Relaxed structures: MnCoAs

Films of MnCoAs with (100) faces were cut to different thicknesses. Each has the bulk's composition, and bare surfaces. Indices refer to the conventional cell of the ordered crystal (Pmm2). On the tetragonal axes of the simpler crystal in which Mn and Co aren't told apart, (100) is of the type {100}. The in-plane lattice was held at the bulk's, and all atoms relaxed.

The (100) surface of MnCoAs (Pmm2), 5.3 Å film, spin-polarized, relaxed in PBEsol (VASP):
9
Lattice="5.949 0 0 0 3.5412 0 0 0 16.5326" pbc="T T F"
Mn 5.854 1.771 6.271
As 1.64 0 6.363
Co 3.861 0 6.962
Co 0.143 0 8.266
Mn 2.027 1.771 8.266
As 4.465 1.771 8.266
Co 3.861 0 9.571
As 1.64 0 10.17
Mn 5.854 1.771 10.262

The (100) surface of MnCoAs (Pmm2), 8.8 Å film, spin-polarized, relaxed in PBEsol (VASP):
15
Lattice="5.949 0 0 0 3.5412 0 0 0 20.0653" pbc="T T F"
As 1.616 0 6.325
Mn 5.841 1.771 6.364
Co 3.729 0 7.192
Mn 2.004 1.771 8.138
Co 0.101 0 8.199
As 4.44 1.771 8.388
As 1.681 0 10.033
Co 3.983 0 10.033
Mn 0.12 1.771 10.033
As 4.44 1.771 11.677
Co 0.101 0 11.866
Mn 2.004 1.771 11.927
Co 3.729 0 12.873
As 1.616 0 13.74
Mn 5.841 1.771 13.702

The (100) surface of MnCoAs (Pmm2), 12.4 Å film, spin-polarized, relaxed in PBEsol (VASP):
21
Lattice="5.949 0 0 0 3.5412 0 0 0 23.5979" pbc="T T F"
As 1.59 0 6.364
Mn 5.819 1.771 6.416
Co 3.722 0 7.184
Co 0.06 0 8.229
Mn 1.975 1.771 8.153
As 4.379 1.771 8.419
As 1.668 0 10.02
Co 3.973 0 10.032
Mn 0.082 1.771 10.05
Co 0.059 0 11.799
Mn 2.11 1.771 11.799
As 4.441 1.771 11.799
Mn 0.082 1.771 13.548
As 1.668 0 13.578
Co 3.973 0 13.566
As 4.379 1.771 15.179
Co 0.06 0 15.369
Mn 1.975 1.771 15.445
Co 3.722 0 16.414
As 1.59 0 17.234
Mn 5.819 1.771 17.182
